Trigonal Ba7V6Al7 from first principles

The starting structure is that of Ba7Al13 (P-3m1), with the Al on one of its sites replaced by V.

Method
VASP relaxed the atoms and the lattice in PBE, with PBE PAW potentials (Al, V_pv, Ba_sv_GW), a 520 eV cutoff, Gaussian smearing of 0.1 eV and 5×5×2 k-points along the computed cell's own vectors. The spins are collinear and spin–orbit coupling is left out, so no moment has an orbital part. An atom's moment is the part within a sphere round it, so the atoms' moments needn't add up to the cell's. In a test, a search of spin orders like the one below ended with antiparallel spins for three in four known antiferromagnets, and with parallel ones for seven in eight ferromagnets.

Computing times, on virtual CPUs of a shared Intel Xeon server
Method | k-points | Work | Runs | Total CPU time
PBE (VASP) | 5×5×2 | 1 cell of 20 atoms, relaxed | 5 | 7.8 h
A total includes any relaxation, mostly from another method's geometry, and further runs for band edges, spin states, other properties or references, whose cells and meshes can differ.

The PBE formation energy is against the pure elements, each relaxed by the same method, and has no fitted corrections. In a test on known compounds, such values lay typically 0.05 eV per atom from measured enthalpies, and over 0.18 in one case of ten.

Structure
The crystal is trigonal (P-3m1). Its 20-atom cell in extended XYZ format, in Å:
20
Lattice="6.0083 0 0 -3.0041 5.2033 0 0 0 17.6368" pbc="T T T"
Al 1.502 2.602 8.818
Al -1.502 2.602 8.818
Al 3.004 0 8.818
Al 0 3.469 6.329
Al 3.004 1.734 11.307
Al 0 3.469 1.611
Al 3.004 1.734 16.026
V 4.14 1.079 13.735
V 3.004 3.045 13.735
V 1.869 1.079 13.735
V 1.135 4.124 3.902
V -1.135 4.124 3.902
V 0 2.158 3.902
Ba 3.004 1.734 5.787
Ba 0 3.469 11.85
Ba 3.004 1.734 1.925
Ba 0 3.469 15.712
Ba 0 0 10.704
Ba 0 0 6.932
Ba 0 0 0

Spin moments in μB, in the same order of atoms:
PBE: 0.00 0.00 0.00 0.00 0.00 0.00 0.00 0.00 0.00 0.00 0.00 0.00 0.00 0.00 0.00 0.00 0.00 0.00 0.00 0.00

Results
Net spin moment of the 20-atom cell: PBE gives 0.00 μB
Formation energy: PBE gives 0.255 eV/atom
Volume: PBE gives 27.57 Å³ per atom

In PBE the state given has no atom with a moment of 0.1 μB or more, and no gap or one of under 0.1 eV. Its spins started with sizes of 2.5 μB on V. The crystal was first relaxed from a start with parallel spins, and two other patterns of signs were then tried at that geometry. The first state is the one given. The nearest other had antiparallel spins that cancel, and lay within 1 meV per atom of V of it, above or below. So small a difference leaves the true order open. The relaxation kept the symmetry of the atoms and their starting spins. Any distortions of under 0.02 Å were then averaged out.

As the formation energy is positive, the crystal is unstable against its elements in this method.